Relaxed structures: Ni3InC

In Ni3InC, every Ni atom was replaced by Cu, Pd or Pt. Each began in the structure of Ni3InC, and the atoms and the lattice relaxed within its symmetry.

Ni3InC (Pm-3m), relaxed in PBEsol (our DFT code):
{"group": "Pm-3m", "cell": {"a": 3.822}, "sites": [["C", "1b", 0.5, 0.5, 0.5], ["In", "1a", 0, 0, 0], ["Ni", "3c", 0, 0.5, 0.5]]}

Ni3InC (Pm-3m), relaxed in WC (GPAW):
{"group": "Pm-3m", "cell": {"a": 3.83}, "sites": [["C", "1b", 0.5, 0.5, 0.5], ["In", "1a", 0, 0, 0], ["Ni", "3c", 0, 0.5, 0.5]]}

Ni3InC (Pm-3m), relaxed in vdW-DF3-opt2 (Quantum ESPRESSO):
{"group": "Pm-3m", "cell": {"a": 3.845}, "sites": [["C", "1b", 0.5, 0.5, 0.5], ["In", "1a", 0, 0, 0], ["Ni", "3c", 0, 0.5, 0.5]]}

Ni3InC (Pm-3m), relaxed in HSE06 (our DFT code):
{"group": "Pm-3m", "cell": {"a": 3.827}, "sites": [["C", "1b", 0.5, 0.5, 0.5], ["In", "1a", 0, 0, 0], ["Ni", "3c", 0, 0.5, 0.5]]}

Cu3InC (Pm-3m), unstable to distortion according to a learned potential, relaxed in PBEsol (our DFT code):
{"group": "Pm-3m", "cell": {"a": 3.979}, "sites": [["C", "1b", 0.5, 0.5, 0.5], ["Cu", "3c", 0, 0.5, 0.5], ["In", "1a", 0, 0, 0]]}

Cu3InC (Pm-3m), unstable to distortion according to a learned potential, relaxed in WC (GPAW):
{"group": "Pm-3m", "cell": {"a": 3.993}, "sites": [["C", "1b", 0.5, 0.5, 0.5], ["Cu", "3c", 0, 0.5, 0.5], ["In", "1a", 0, 0, 0]]}

Cu3InC (Pm-3m), unstable to distortion according to a learned potential, relaxed in vdW-DF3-opt2 (Quantum ESPRESSO):
{"group": "Pm-3m", "cell": {"a": 4.006}, "sites": [["C", "1b", 0.5, 0.5, 0.5], ["Cu", "3c", 0, 0.5, 0.5], ["In", "1a", 0, 0, 0]]}

Cu3InC (Pm-3m), unstable to distortion according to a learned potential, relaxed in HSE06 (our DFT code):
{"group": "Pm-3m", "cell": {"a": 4.026}, "sites": [["C", "1b", 0.5, 0.5, 0.5], ["Cu", "3c", 0, 0.5, 0.5], ["In", "1a", 0, 0, 0]]}

Pd3InC (Pm-3m), unstable to distortion according to a learned potential, relaxed in PBEsol (our DFT code):
{"group": "Pm-3m", "cell": {"a": 4.142}, "sites": [["C", "1b", 0.5, 0.5, 0.5], ["In", "1a", 0, 0, 0], ["Pd", "3c", 0, 0.5, 0.5]]}

Pd3InC (Pm-3m), unstable to distortion according to a learned potential, relaxed in WC (GPAW):
{"group": "Pm-3m", "cell": {"a": 4.154}, "sites": [["C", "1b", 0.5, 0.5, 0.5], ["In", "1a", 0, 0, 0], ["Pd", "3c", 0, 0.5, 0.5]]}

Pd3InC (Pm-3m), unstable to distortion according to a learned potential, relaxed in vdW-DF3-opt2 (Quantum ESPRESSO):
{"group": "Pm-3m", "cell": {"a": 4.177}, "sites": [["C", "1b", 0.5, 0.5, 0.5], ["In", "1a", 0, 0, 0], ["Pd", "3c", 0, 0.5, 0.5]]}

Pd3InC (Pm-3m), unstable to distortion according to a learned potential, relaxed in HSE06 (our DFT code):
{"group": "Pm-3m", "cell": {"a": 4.159}, "sites": [["C", "1b", 0.5, 0.5, 0.5], ["In", "1a", 0, 0, 0], ["Pd", "3c", 0, 0.5, 0.5]]}

Pt3InC (Pm-3m), unstable to distortion according to a learned potential, relaxed in r2SCAN (our DFT code):
{"group": "Pm-3m", "cell": {"a": 4.223}, "sites": [["C", "1b", 0.5, 0.5, 0.5], ["In", "1a", 0, 0, 0], ["Pt", "3c", 0, 0.5, 0.5]]}

Pt3InC (Pm-3m), unstable to distortion according to a learned potential, relaxed in PBEsol (our DFT code):
{"group": "Pm-3m", "cell": {"a": 4.198}, "sites": [["C", "1b", 0.5, 0.5, 0.5], ["In", "1a", 0, 0, 0], ["Pt", "3c", 0, 0.5, 0.5]]}

Pt3InC (Pm-3m), unstable to distortion according to a learned potential, relaxed in WC (GPAW):
{"group": "Pm-3m", "cell": {"a": 4.207}, "sites": [["C", "1b", 0.5, 0.5, 0.5], ["In", "1a", 0, 0, 0], ["Pt", "3c", 0, 0.5, 0.5]]}

Pt3InC (Pm-3m), unstable to distortion according to a learned potential, relaxed in vdW-DF3-opt2 (Quantum ESPRESSO):
{"group": "Pm-3m", "cell": {"a": 4.226}, "sites": [["C", "1b", 0.5, 0.5, 0.5], ["In", "1a", 0, 0, 0], ["Pt", "3c", 0, 0.5, 0.5]]}

Pt3InC (Pm-3m), unstable to distortion according to a learned potential, relaxed in HSE06 (our DFT code):
{"group": "Pm-3m", "cell": {"a": 4.207}, "sites": [["C", "1b", 0.5, 0.5, 0.5], ["In", "1a", 0, 0, 0], ["Pt", "3c", 0, 0.5, 0.5]]}

Cu3InC (Pm-3m), held on the lattice of Ni3InC, relaxed in r2SCAN (our DFT code):
{"group": "Pm-3m", "cell": {"a": 3.837}, "sites": [["C", "1b", 0.5, 0.5, 0.5], ["Cu", "3c", 0, 0.5, 0.5], ["In", "1a", 0, 0, 0]]}

Cu3InC (Pm-3m), held on the lattice of Ni3InC, relaxed in PBEsol (our DFT code):
{"group": "Pm-3m", "cell": {"a": 3.822}, "sites": [["C", "1b", 0.5, 0.5, 0.5], ["Cu", "3c", 0, 0.5, 0.5], ["In", "1a", 0, 0, 0]]}

Cu3InC (Pm-3m), held on the lattice of Ni3InC, relaxed in WC (GPAW):
{"group": "Pm-3m", "cell": {"a": 3.83}, "sites": [["C", "1b", 0.5, 0.5, 0.5], ["Cu", "3c", 0, 0.5, 0.5], ["In", "1a", 0, 0, 0]]}

Cu3InC (Pm-3m), held on the lattice of Ni3InC, relaxed in vdW-DF3-opt2 (Quantum ESPRESSO):
{"group": "Pm-3m", "cell": {"a": 3.845}, "sites": [["C", "1b", 0.5, 0.5, 0.5], ["Cu", "3c", 0, 0.5, 0.5], ["In", "1a", 0, 0, 0]]}

Cu3InC (Pm-3m), held on the lattice of Ni3InC, relaxed in HSE06 (our DFT code):
{"group": "Pm-3m", "cell": {"a": 3.827}, "sites": [["C", "1b", 0.5, 0.5, 0.5], ["Cu", "3c", 0, 0.5, 0.5], ["In", "1a", 0, 0, 0]]}
